Relaxed structures: BiSe

Hydrostatic pressure was applied to BiSe. The atoms and the lattice relaxed at each pressure.

BiSe (Fm-3m), at 1 GPa, relaxed in PBE (ABINIT):
{"group": "Fm-3m", "cell": {"a": 6.126}, "sites": [["Bi", "4a", 0, 0, 0], ["Se", "4b", 0, 0, 0.5]]}

BiSe (Fm-3m), at 2 GPa, relaxed in PBE (ABINIT):
{"group": "Fm-3m", "cell": {"a": 6.094}, "sites": [["Bi", "4a", 0, 0, 0], ["Se", "4b", 0, 0, 0.5]]}

BiSe (Fm-3m), at 3 GPa, relaxed in PBE (ABINIT):
{"group": "Fm-3m", "cell": {"a": 6.064}, "sites": [["Bi", "4a", 0, 0, 0], ["Se", "4b", 0, 0, 0.5]]}
